Relaxed structures: MgAu

In MgAu, every Mg atom was replaced by Zn or Lu. Each began in the structure of MgAu, and the atoms and the lattice relaxed within its symmetry.

MgAu (Pm-3m), relaxed in AM05 (SIESTA):
{"group": "Pm-3m", "cell": {"a": 3.274}, "sites": [["Au", "1a", 0, 0, 0], ["Mg", "1b", 0.5, 0.5, 0.5]]}

ZnAu (Pm-3m), relaxed in AM05 (SIESTA):
{"group": "Pm-3m", "cell": {"a": 3.129}, "sites": [["Au", "1a", 0, 0, 0], ["Zn", "1b", 0.5, 0.5, 0.5]]}

LuAu (Pm-3m), relaxed in PBEsol (VASP):
{"group": "Pm-3m", "cell": {"a": 3.479}, "sites": [["Au", "1a", 0, 0, 0], ["Lu", "1b", 0.5, 0.5, 0.5]]}

LuAu (Pm-3m), relaxed in AM05 (SIESTA):
{"group": "Pm-3m", "cell": {"a": 3.477}, "sites": [["Au", "1a", 0, 0, 0], ["Lu", "1b", 0.5, 0.5, 0.5]]}

LuAu (Pm-3m), held on the lattice of MgAu, relaxed in PBEsol (VASP):
{"group": "Pm-3m", "cell": {"a": 3.256}, "sites": [["Au", "1a", 0, 0, 0], ["Lu", "1b", 0.5, 0.5, 0.5]]}

LuAu (Pm-3m), held on the lattice of MgAu, relaxed in PBE (GPAW):
{"group": "Pm-3m", "cell": {"a": 3.306}, "sites": [["Au", "1a", 0, 0, 0], ["Lu", "1b", 0.5, 0.5, 0.5]]}

LuAu (Pm-3m), held on the lattice of MgAu, relaxed in r2SCAN (GPAW):
{"group": "Pm-3m", "cell": {"a": 3.278}, "sites": [["Au", "1a", 0, 0, 0], ["Lu", "1b", 0.5, 0.5, 0.5]]}

LuAu (Pm-3m), held on the lattice of MgAu, relaxed in AM05 (SIESTA):
{"group": "Pm-3m", "cell": {"a": 3.274}, "sites": [["Au", "1a", 0, 0, 0], ["Lu", "1b", 0.5, 0.5, 0.5]]}
